Relaxed structures: U2Rh2Sn

Biaxial strain was applied to U2Rh2Sn in the (001) plane. Positive strain is tensile. Indices refer to the conventional cell of the ordered crystal (P4/mbm). The atoms and the rest of the lattice relaxed, so that the only stress is the imposed one.

U2Rh2Sn (P4/mbm), spin-polarized, unstable to distortion according to a learned potential, relaxed in PBEsol:
{"group": "P4/mbm", "cell": {"a": 7.531, "c": 3.484}, "sites": [["Rh", "4g", 0.136, 0.364, 0], ["Sn", "2a", 0, 0, 0], ["U", "4h", 0.1677, 0.6677, 0.5]]}

U2Rh2Sn (P4/mbm), +1.5% biaxial strain in the (001) plane, spin-polarized, relaxed in PBEsol:
{"group": "P4/mbm", "cell": {"a": 7.644, "c": 3.413}, "sites": [["Rh", "4g", 0.1349, 0.3651, 0], ["Sn", "2a", 0, 0, 0], ["U", "4h", 0.1678, 0.6678, 0.5]]}

U2Rh2Sn (P4/mbm), +3% biaxial strain in the (001) plane, spin-polarized, relaxed in PBEsol:
{"group": "P4/mbm", "cell": {"a": 7.757, "c": 3.348}, "sites": [["Rh", "4g", 0.1337, 0.3663, 0], ["Sn", "2a", 0, 0, 0], ["U", "4h", 0.1678, 0.6678, 0.5]]}

U2Rh2Sn (P4/mbm), +4.5% biaxial strain in the (001) plane, spin-polarized, relaxed in PBEsol:
{"group": "P4/mbm", "cell": {"a": 7.87, "c": 3.288}, "sites": [["Rh", "4g", 0.1325, 0.3675, 0], ["Sn", "2a", 0, 0, 0], ["U", "4h", 0.1675, 0.6675, 0.5]]}

U2Rh2Sn (P4/mbm), +4.5% biaxial strain in the (001) plane, other dimensions held, spin-polarized, relaxed in PBEsol:
{"group": "P4/mbm", "cell": {"a": 7.87, "c": 3.484}, "sites": [["Rh", "4g", 0.1345, 0.3655, 0], ["Sn", "2a", 0, 0, 0], ["U", "4h", 0.1679, 0.6679, 0.5]]}
